Ca3MgZn2N2P2 (Pm)

This crystal was derived from Ca2ZnNAs (P21/m) by replacing 25% of the Ca by Cd in an ordered pattern, then replacing Cd by Mg, then replacing As by P.

r2SCAN: meta-GGA DFT (VASP), gave the structure
HSE06: hybrid DFT (VASP), at the r2SCAN geometry
PBEsol: plane-wave DFT (VASP), relaxed for itself

Computing times, on virtual CPUs of a shared Intel Xeon server
Method | k-points | One run
r2SCAN (VASP) | 6×9×5 | 3.3 min on 12 CPUs
PBEsol (VASP) | 6×9×5 | 4.2 min on 2 CPUs
r2SCAN+D4 (VASP) | 6×9×5 | 11 min on 4 CPUs
HSE06 (VASP) | 6×8×6 | 84 min on 16 CPUs
DD-r2SCANH (VASP) | 3×5×3 | 5.8 min on 16 CPUs
One run is the wall time to compute the 10-atom cell from scratch, at fixed geometry with those k-points, plus any analysis of its bands, orbitals and charges, which differs between methods. HSE06 (VASP) takes its exact exchange from every second k-point along each axis. One run of DD-r2SCANH (VASP) leaves out the run for its permittivity.

The formation energy's elemental references include orthorhombic P. Optical values are for the mean permittivity over polarisations, from direct transitions, broadened by 0.1 eV or more, and lack excitons, local fields and phonons. They have a k-mesh of their own (8×12×8), which can leave them a few per cent off. For HSE06 they come from the transitions of r2SCAN, all moved by the difference between the direct gaps, which can jump by a few tenths of an eV where that gap changes its k-point or its bands. The onset of absorption is not the band gap. In tests on known crystals, it was typically 23% too low in PBEsol and 8% too low in r2SCAN, but 9% too high with the hybrid HSE06.

Property | Method and value
Band gap (eV) | r2SCAN gives 1.09, HSE06 gives 1.58, PBEsol gives 0.73
Formation energy (eV/atom) | r2SCAN gives −0.922, PBEsol gives −0.822
Volume per atom (Å³) | r2SCAN gives 17.69, PBEsol gives 17.21
Onset of strong absorption (10 per μm), in eV | r2SCAN gives 2.53, HSE06 gives 2.82, PBEsol gives 2.14

In r2SCAN the gap is indirect.

At 0 K, the machine-learned potential PET-OMat-S finds no imaginary vibration in a supercell of 40 atoms.

data_Ca3MgZn2N2P2
_symmetry_space_group_name_H-M 'Pm'
_symmetry_Int_Tables_number 6
_cell_length_a 6.529
_cell_length_b 3.695
_cell_length_c 7.665
_cell_angle_alpha 90
_cell_angle_beta 106.97
_cell_angle_gamma 90
loop_
_atom_site_label
_atom_site_fract_x
_atom_site_fract_y
_atom_site_fract_z
N1 0.8379 0.5 0.8276
N2 0.1638 0 0.1934
Mg1 0.1421 0.5 0.3568
Ca1 0.8511 0 0.6227
Ca2 0.2036 0.5 0.974
Ca3 0.7963 0 0.0329
Zn1 0.5304 0.5 0.722
Zn2 0.4708 0 0.2831
P1 0.6939 0.5 0.305
P2 0.3101 0 0.6824